Monoclinic C10Br8 from first principles

C10Br8 was built from C10H8 (P21/c) by replacing H by Br.

Method
We optimised the atoms and lattice with plane-wave r2SCAN+D3(BJ) in our DFT code, keeping the symmetry. We then ran the hybrid HSE06+D3(BJ) (VASP) on the result. For comparison we relaxed it with rVV10 (our DFT code).

Computing times, on virtual CPUs of a shared AMD EPYC server
Method | k-points | One run
r2SCAN+D3(BJ) (our DFT code) | 2×3×2 | 2.3 min on 2 CPUs
r2SCAN+D3(BJ) (VASP) | 2×3×2 | not given
rVV10 (our DFT code) | 2×3×2 | 65 s on 2 CPUs
r2SCAN+D4 (VASP) | 2×3×2 | not given
DSH (our DFT code) | 1×2×1 | 46 s on 2 CPUs
HSE06+D3(BJ) (VASP) | 2×3×2 | not given
One run is the wall time to compute the 36-atom cell from scratch, at fixed geometry with those k-points, plus any analysis of its bands, orbitals and charges, which differs between methods. One run of DSH (our DFT code) leaves out the run for its permittivity. Semilocal runs correct the energies, forces and stresses of HSE06+D3(BJ) (VASP) for a coarse k-mesh, and a single run's time leaves them out.

An atom moved by 1.9 Å as the cell relaxed, so its bonds may not be those that it was built with. The cell's proportions changed by 56% as it relaxed. The formation energy's elemental references include the Br2 molecule and diamond-cubic C. The HSE06+D3(BJ) k-mesh is coarse, which can put its gap about 0.05 eV off.

Structure
Monoclinic, P21/c (No. 14), with a = 10.037 Å, b = 9.648 Å, c = 8.273 Å, β = 106.3°
Br 4e (0.5550, 0.471, 0.238), 4e (0.7244, 0.194, 0.074), 4e (0.0133, 0.352, 0.116), 4e (0.3066, 0.248, 0.370)
C 4e (0.2549, 0.006, 0.165), 4e (0.1773, 0.922, 0.037), 4e (0.9695, 0.063, 0.023), 4e (0.0601, 0.162, 0.125), 4e (0.1950, 0.126, 0.211)

Properties
Band gap (eV): r2SCAN+D3(BJ) gives 2.08, HSE06+D3(BJ) gives 2.75, rVV10 gives 1.73
Formation energy (eV/atom): r2SCAN+D3(BJ) gives 0.110, rVV10 gives 0.062
Volume per atom (Å³): r2SCAN+D3(BJ) gives 21.36, rVV10 gives 20.95
Bulk modulus (GPa): rVV10 gives 14

In r2SCAN+D3(BJ) the gap is direct; the valence edge is mainly C p and Br p; the conduction edge is mainly C p and Br p. The hybrid DSH in our DFT code disagrees on the band gap, giving 3.82 eV. Local-orbital PBEsol+D3(BJ) in the program SIESTA disagrees on the volume per atom, giving 19.00 Å³.

Stability
At 0 K, rVV10 finds no imaginary vibration at the zone centre. In r2SCAN+D3(BJ) it is unstable against its elements.